Relaxed structures: BaMg2O3

Films of BaMg2O3 with (100) faces were cut to different thicknesses. Each has the bulk's composition, and bare surfaces. Indices refer to the conventional cell of the ordered crystal (Immm). The in-plane lattice was held at the bulk's, and all atoms relaxed.

The (100) surface of BaMg2O3 (Immm), 3.5 Å film, relaxed in HSE06:
12
Lattice="10.5865 0 0 0 4.1727 0 0 0 14.7748" pbc="T T F"
O 2.194 0 6.544
O 8.393 0 6.544
Ba 5.293 2.086 6.563
Mg 1.884 2.086 6.671
Mg 8.702 2.086 6.671
O 0 2.086 7.06
O 5.293 0 7.715
Mg 3.409 0 8.104
Mg 7.178 0 8.104
Ba 0 0 8.212
O 3.099 2.086 8.231
O 7.487 2.086 8.231

The (100) surface of BaMg2O3 (Immm), 3.5 Å film, relaxed in PBEsol:
12
Lattice="10.602 0 0 0 4.1781 0 0 0 14.7748" pbc="T T F"
O 2.162 0 6.565
O 8.44 0 6.565
Ba 5.301 2.089 6.587
Mg 1.89 2.089 6.664
Mg 8.712 2.089 6.664
O 0 2.089 7.05
O 5.301 0 7.725
Mg 3.411 0 8.111
Mg 7.191 0 8.111
Ba 0 0 8.188
O 3.139 2.089 8.21
O 7.463 2.089 8.21

The (100) surface of BaMg2O3 (Immm), 3.5 Å film, relaxed in r2SCAN:
12
Lattice="10.58 0 0 0 4.1749 0 0 0 14.7748" pbc="T T F"
O 2.228 0 6.525
O 8.352 0 6.525
Mg 1.891 2.087 6.647
Ba 5.29 2.087 6.569
Mg 8.689 2.087 6.647
O 0 2.087 7.016
O 5.29 0 7.759
Mg 3.399 0 8.128
Mg 7.182 0 8.128
Ba 0 0 8.205
O 3.062 2.087 8.25
O 7.518 2.087 8.25

The (100) surface of BaMg2O3 (Immm), 5.3 Å film, relaxed in HSE06:
18
Lattice="10.5865 0 0 0 4.1727 0 0 0 16.5497" pbc="T T F"
O 2.629 0 6.4
O 7.957 0 6.4
Mg 1.92 2.086 6.526
Mg 8.667 2.086 6.526
Ba 5.293 2.086 6.564
O 0 2.086 6.71
Ba 0 0 8.275
Mg 3.291 0 8.275
O 5.293 0 8.275
Mg 7.295 0 8.275
O 3.105 2.086 8.275
O 7.481 2.086 8.275
O 0 2.086 9.84
Mg 1.92 2.086 10.024
Ba 5.293 2.086 9.985
Mg 8.667 2.086 10.024
O 2.629 0 10.15
O 7.957 0 10.15

The (100) surface of BaMg2O3 (Immm), 5.3 Å film, relaxed in PBEsol:
18
Lattice="10.602 0 0 0 4.1781 0 0 0 16.5497" pbc="T T F"
O 2.605 0 6.411
O 7.997 0 6.411
Mg 1.922 2.089 6.525
Mg 8.68 2.089 6.525
Ba 5.301 2.089 6.587
O 0 2.089 6.727
Ba 0 0 8.275
Mg 3.296 0 8.275
O 5.301 0 8.275
Mg 7.306 0 8.275
O 3.155 2.089 8.275
O 7.447 2.089 8.275
O 0 2.089 9.822
Mg 1.922 2.089 10.024
Ba 5.301 2.089 9.963
Mg 8.68 2.089 10.024
O 2.605 0 10.139
O 7.997 0 10.139

The (100) surface of BaMg2O3 (Immm), 5.3 Å film, relaxed in r2SCAN:
18
Lattice="10.58 0 0 0 4.1749 0 0 0 16.5497" pbc="T T F"
O 2.638 0 6.393
O 7.942 0 6.393
Mg 1.922 2.087 6.515
Ba 5.29 2.087 6.547
Mg 8.658 2.087 6.515
O 0 2.087 6.699
Ba 0 0 8.275
Mg 3.29 0 8.275
O 5.29 0 8.275
Mg 7.29 0 8.275
O 3.084 2.087 8.275
O 7.496 2.087 8.275
O 0 2.087 9.85
Mg 1.922 2.087 10.035
Ba 5.29 2.087 10.003
Mg 8.658 2.087 10.035
O 2.638 0 10.157
O 7.942 0 10.157

The (100) surface of BaMg2O3 (Immm), 7.1 Å film, relaxed in HSE06:
24
Lattice="10.5865 0 0 0 4.1727 0 0 0 18.3245" pbc="T T F"
O 2.447 0 6.447
O 8.14 0 6.447
Mg 1.932 2.086 6.535
Mg 8.655 2.086 6.535
O 0 2.086 6.731
Ba 5.293 2.086 6.687
Ba 0 0 8.051
O 5.293 0 8.111
Mg 3.271 0 8.263
Mg 7.315 0 8.263
O 3.05 2.086 8.274
O 7.536 2.086 8.274
O 2.243 0 10.05
O 8.343 0 10.05
Mg 2.022 2.086 10.062
Mg 8.565 2.086 10.062
O 0 2.086 10.213
Ba 5.293 2.086 10.274
Ba 0 0 11.637
O 5.293 0 11.593
Mg 3.362 0 11.789
Mg 7.225 0 11.789
O 2.847 2.086 11.878
O 7.74 2.086 11.878

The (100) surface of BaMg2O3 (Immm), 7.1 Å film, relaxed in PBEsol:
24
Lattice="10.602 0 0 0 4.1781 0 0 0 18.3245" pbc="T T F"
O 2.421 0 6.469
O 8.181 0 6.469
Mg 1.936 2.089 6.542
Mg 8.666 2.089 6.542
Ba 5.301 2.089 6.719
O 0 2.089 6.751
Ba 0 0 8.049
O 5.301 0 8.118
Mg 3.279 0 8.273
Mg 7.323 0 8.273
O 3.084 2.089 8.279
O 7.518 2.089 8.279
O 2.217 0 10.046
O 8.385 0 10.046
Mg 2.022 2.089 10.051
Mg 8.58 2.089 10.051
O 0 2.089 10.207
Ba 5.301 2.089 10.275
Ba 0 0 11.605
O 5.301 0 11.574
Mg 3.365 0 11.782
Mg 7.237 0 11.782
O 2.88 2.089 11.856
O 7.722 2.089 11.856

The (100) surface of BaMg2O3 (Immm), 7.1 Å film, relaxed in r2SCAN:
24
Lattice="10.58 0 0 0 4.1749 0 0 0 18.3245" pbc="T T F"
O 2.464 0 6.434
O 8.116 0 6.434
Mg 1.933 2.087 6.521
Mg 8.647 2.087 6.521
O 0 2.087 6.721
Ba 5.29 2.087 6.658
Ba 0 0 8.067
O 5.29 0 8.12
Mg 3.271 0 8.261
Mg 7.309 0 8.261
O 3.037 2.087 8.271
O 7.543 2.087 8.271
O 2.253 0 10.054
O 8.327 0 10.054
Mg 2.019 2.087 10.063
Mg 8.561 2.087 10.063
O 0 2.087 10.205
Ba 5.29 2.087 10.257
O 5.29 0 11.604
Ba 0 0 11.667
Mg 3.357 0 11.804
Mg 7.223 0 11.804
O 2.826 2.087 11.891
O 7.754 2.087 11.891

The (100) surface of BaMg2O3 (Immm), 8.9 Å film, relaxed in HSE06:
30
Lattice="10.5865 0 0 0 4.1727 0 0 0 20.0994" pbc="T T F"
O 2.532 0 6.397
O 8.054 0 6.397
Mg 1.918 2.086 6.519
Mg 8.668 2.086 6.519
Ba 5.293 2.086 6.601
O 0 2.086 6.747
Ba 0 0 8.189
Mg 3.27 0 8.234
O 5.293 0 8.177
Mg 7.317 0 8.234
O 3.084 2.086 8.252
O 7.502 2.086 8.252
O 2.356 0 10.05
O 8.231 0 10.05
O 0 2.086 10.05
Mg 2.01 2.086 10.05
Ba 5.293 2.086 10.05
Mg 8.576 2.086 10.05
O 3.084 2.086 11.847
O 7.502 2.086 11.847
Ba 0 0 11.91
Mg 3.27 0 11.865
O 5.293 0 11.922
Mg 7.317 0 11.865
O 0 2.086 13.352
Ba 5.293 2.086 13.499
Mg 1.918 2.086 13.581
Mg 8.668 2.086 13.581
O 2.532 0 13.703
O 8.054 0 13.703

The (100) surface of BaMg2O3 (Immm), 8.9 Å film, relaxed in PBEsol:
30
Lattice="10.602 0 0 0 4.1781 0 0 0 20.0994" pbc="T T F"
O 2.508 0 6.421
O 8.094 0 6.421
Mg 1.921 2.089 6.531
Mg 8.681 2.089 6.531
Ba 5.301 2.089 6.639
O 0 2.089 6.778
Ba 0 0 8.199
Mg 3.275 0 8.249
O 5.301 0 8.192
Mg 7.327 0 8.249
O 3.12 2.089 8.263
O 7.482 2.089 8.263
O 2.334 0 10.05
O 8.268 0 10.05
O 0 2.089 10.05
Mg 2.008 2.089 10.05
Ba 5.301 2.089 10.05
Mg 8.594 2.089 10.05
O 3.12 2.089 11.836
O 7.482 2.089 11.836
Ba 0 0 11.9
Mg 3.275 0 11.851
O 5.301 0 11.908
Mg 7.327 0 11.851
O 0 2.089 13.321
Ba 5.301 2.089 13.46
Mg 1.921 2.089 13.569
Mg 8.681 2.089 13.569
O 2.508 0 13.678
O 8.094 0 13.678

The (100) surface of BaMg2O3 (Immm), 8.9 Å film, relaxed in r2SCAN:
30
Lattice="10.58 0 0 0 4.1749 0 0 0 20.0994" pbc="T T F"
O 2.545 0 6.382
O 8.035 0 6.382
Mg 1.921 2.087 6.5
Mg 8.659 2.087 6.5
Ba 5.29 2.087 6.573
O 0 2.087 6.727
Ba 0 0 8.187
Mg 3.268 0 8.23
O 5.29 0 8.178
Mg 7.312 0 8.23
O 3.067 2.087 8.245
O 7.513 2.087 8.245
O 2.358 0 10.05
O 8.222 0 10.05
O 0 2.087 10.05
Mg 2.01 2.087 10.05
Ba 5.29 2.087 10.05
Mg 8.57 2.087 10.05
Ba 0 0 11.913
Mg 3.268 0 11.869
O 5.29 0 11.922
Mg 7.312 0 11.869
O 3.067 2.087 11.854
O 7.513 2.087 11.854
O 0 2.087 13.372
Ba 5.29 2.087 13.526
Mg 1.921 2.087 13.599
Mg 8.659 2.087 13.599
O 2.545 0 13.717
O 8.035 0 13.717
